Crystal record: GaAl3As3Sb (Imm2)

This crystal was derived from GaAl3As3Sb (R3m; itself made from AlAs by substitution) by rearranging the As and Sb atoms into a pattern of space group Imm2.

The geometry is from PBEsol (GPAW, 550 eV cutoff) under symmetry constraints. Single-point runs followed with the hybrid HSE06 (VASP). Values from the machine-learned potential PET-OMat-S follow a separate relaxation.

Computing times, on virtual CPUs of a shared server
Method | k-points | One run
PBEsol (GPAW) | 4×4×4 | 2.8 min on 8 CPUs
HSE06 (VASP) | 2×2×2 | not given
PET-OMat-S | n/a | under 1 s on 1 CPU
One run is the wall time to compute the 16-atom cell from scratch, at fixed geometry with those k-points, plus any analysis of its bands, orbitals and charges, which differs between methods.

The crystal is orthorhombic, Imm2 (No. 44), with a = 8.202 Å, b = 8.211 Å, c = 11.606 Å. Its sites are Al 2a (0, 0, 0.0083), 2a (0, 0, 0.4960), 8e (0.251, 0.240, 0.2418); Ga 2b (1/2, 0, 0.0035), 2b (1/2, 0, 0.4952); As 4d (0, 0.251, 0.1226), 4d (0, 0.249, 0.6210), 4c (0.249, 0, 0.3712); Sb 4c (0.248, 0, 0.8707).

At 0 K, PET-OMat-S finds no imaginary vibration at the zone centre. In PBEsol another ordering, of space group R3m, lies 2 meV/atom lower.

Property | PBEsol | HSE06 | PET-OMat-S
Band gap (eV) | 0.24 | 1.04 | n/a
Formation energy (eV/atom) | −0.303 | n/a | −0.342
Volume per atom (Å³) | 24.43 | n/a | 25.20
Bulk modulus (GPa) | n/a | n/a | 59

The PBEsol gap is so narrow that the bands may be crossed or inverted.